Monoclinic NiSiS2Se from first principles

This crystal was derived from PdSiS2Se (C2/m) by replacing Pd by Ni.

Method
VASP relaxed the cell in rev-vdW-DF2, with PBE PAW potentials (Si, S, Ni, Se), a 500 eV cutoff, Gaussian smearing of 0.1 eV. That geometry also served for the hybrid HSE06 (VASP) and OFR2 (VASP).

Computing times, on virtual CPUs of a shared Intel Xeon server
Method | k-points | One run
rev-vdW-DF2 (VASP) | 9×9×4 | 2.8 min on 8 CPUs
OFR2 (VASP) | 9×9×4 | 3.1 min on 12 CPUs
HSE06 (VASP) | 5×5×2 | 18 min on 16 CPUs
One run is the wall time to compute the 10-atom cell from scratch, at fixed geometry with those k-points, plus any analysis of its bands, orbitals and charges, which differs between methods.

The properties listed below are for a state with no moment on Ni. The formation energy's elemental references include the S8 molecule. OFR2 is an orbital-free form of r2SCAN, made for metals, which takes the density's Laplacian in place of the kinetic energy density. OFR2 typically makes a semiconductor's gap 1.0 eV too narrow.

Structure
The crystal is monoclinic (C2/m). Its primitive cell in extended XYZ format, in Å:
10
Lattice="0 -3.3574 0 -7.0739 1.6787 -0.0666 2.6233 0 -8.6497" pbc="T T T"
Si 0.884 -1.679 -6.931
Si -5.335 0 -1.786
S -5.136 -1.679 -0.438
S 0.686 0 -8.278
S -0.755 -1.679 -5.547
S -3.696 0 -3.169
Se -0.421 -1.679 -2.566
Se -4.029 0 -6.151
Ni -4.09 -1.679 -4.549
Ni -0.361 0 -4.167

Si has 3 S at 2.15 to 2.16 and 1 Se at 2.32 Å; Ni has 2 S at 2.21 and 2 Se at 2.32 Å.

Properties
Band gap (eV): rev-vdW-DF2 gives 0.64, HSE06 gives 2.25, OFR2 gives 0.74
Formation energy (eV/atom): rev-vdW-DF2 gives −0.511
Volume per atom (Å³): rev-vdW-DF2 gives 20.60

In rev-vdW-DF2 the gap is indirect; the valence edge is mainly Ni d; the conduction edge is mainly Ni d.